Cs2MgCdAs2 (P-4m2)

This crystal was modelled from K2MgCdAs2 (P-4m2) by replacing K by Cs.

Method
The geometry is from r2SCAN (VASP, 450 eV cutoff) under symmetry constraints. Single-point runs followed with the hybrid HSE06 (VASP). Values from PBEsol (Quantum ESPRESSO) follow a separate relaxation.

Computing times, on virtual CPUs of a shared Intel Xeon server
Method | k-points | One run
r2SCAN (VASP) | 6×6×4 | not given
PBEsol (Quantum ESPRESSO) | 6×6×4 | 2.4 min on 6 CPUs
mBJ (VASP) | 6×6×4 | not given
HSE06 (VASP) | 3×3×2 | not given
HSEsol (VASP) | 3×3×2 | not given
One run is the wall time to compute the 6-atom cell from scratch, at fixed geometry with those k-points, plus any analysis of its bands, orbitals and charges, which differs between methods.

A mobility here is the drift mobility that phonons alone allow, with no impurities, defects or alloy disorder; a Hall mobility can be 0.6 to 2 times that. It is from the Boltzmann equation at the r2SCAN geometry, with bands fitted to a separate HSE06 run and spin–orbit coupling added. The phonons and couplings are PBEsol's, as the program for them takes no meta-GGA. The phonons are adjusted to match the speeds of sound and zone-centre vibrations of r2SCAN (VASP), and PBEsol's permittivity is lowered by a rule tuned to measured ones. In tests with r2SCAN the mobility was 0.7 to 1.2 times the highest measured one for the purest crystals (Si, Ge, GaAs and InP). Across 33 crystals this ratio was typically 1.3, as it was with PBEsol, and between 0.8 and 5 in four cases out of five. A change of under about 10% can be numerical.

Properties
Property | r2SCAN | HSE06 | PBEsol
Band gap (eV) | 0.99 | 1.27 | 0.61
Formation energy (eV/atom) | −0.697 | n/a | −0.570
Volume per atom (Å³) | 31.49 | n/a | 30.23
Electron mobility at 300 K (mean over directions), in cm²/(V s) | 264 | n/a | n/a

In r2SCAN the valence edge is mainly As p.

Stability
At 0 K, r2SCAN finds no imaginary vibration at the zone centre.

Structure
The crystal is tetragonal (P-4m2). Its primitive cell in fractional coordinates:
a, b, c = 4.643, 4.643, 8.767 Å; α, β, γ = 90°, 90°, 90°
Mg 0 0 0
Cs 0 0.5 0.3527
Cs 0.5 0 0.6473
As 0 0.5 0.8266
As 0.5 0 0.1734
Cd 0.5 0.5 0